Relaxed structures: LiAgTa2O6

One point defect at a time was put into LiAgTa2O6: Ag-on-Li antisite; Ta vacancy (site 1 of 2). The perfect cell has 40 atoms. Its lattice was held, and the atoms relaxed.

A neutral Ag-on-Li antisite in LiAgTa2O6 (R3), 40-atom cell, relaxed in PBEsol (VASP):
{"group": "R3", "cell": {"a": 10.688, "c": 13.853}, "sites": [["Ag", "3a", 0, 0, 0.2532], ["Ag", "3a", 0, 0, 0.7556], ["Ag", "9b", 0.0026, 0.5005, 0.2514], ["Li", "9b", 0.1648, 0.3357, 0.0462], ["O", "9b", 0.0012, 0.6951, 0.7559], ["O", "9b", 0.0299, 0.1654, 0.4228], ["O", "9b", 0.0479, 0.8758, 0.9244], ["O", "9b", 0.0506, 0.3785, 0.9277], ["O", "9b", 0.1235, 0.4547, 0.4263], ["O", "9b", 0.1252, 0.6717, 0.9272], ["O", "9b", 0.1624, 0.0257, 0.089], ["O", "9b", 0.1672, 0.1192, 0.5904], ["Ta", "3a", 0, 0, 0.4988], ["Ta", "3a", 0, 0, 0.9987], ["Ta", "9b", 0.0004, 0.4999, 0.0037], ["Ta", "9b", 0.1694, 0.8274, 0.8309]]}
